Relaxed structures: SrCu2O2

In SrCu2O2, every Sr atom was replaced by Ca or Ba. Each began in the structure of SrCu2O2, and the atoms and the lattice relaxed within its symmetry.

CaCu2O2 (I41/amd), relaxed in PBE (VASP):
{"group": "I4_1/amd", "origin": 2, "cell": {"a": 5.351, "c": 9.53}, "sites": [["Ca", "4b", 0, 0.25, 0.375], ["Cu", "8c", 0, 0, 0], ["O", "8e", 0, 0.25, 0.1359]]}

BaCu2O2 (I41/amd), relaxed in PBE (VASP):
{"group": "I4_1/amd", "origin": 2, "cell": {"a": 5.806, "c": 10.078}, "sites": [["Ba", "4b", 0, 0.25, 0.375], ["Cu", "8c", 0, 0, 0], ["O", "8e", 0, 0.25, 0.1141]]}

CaCu2O2 (I41/amd), held on the lattice of SrCu2O2, relaxed in PBE (VASP):
{"group": "I4_1/amd", "origin": 2, "cell": {"a": 5.552, "c": 9.862}, "sites": [["Ca", "4b", 0, 0.25, 0.375], ["Cu", "8c", 0, 0, 0], ["O", "8e", 0, 0.25, 0.1303]]}
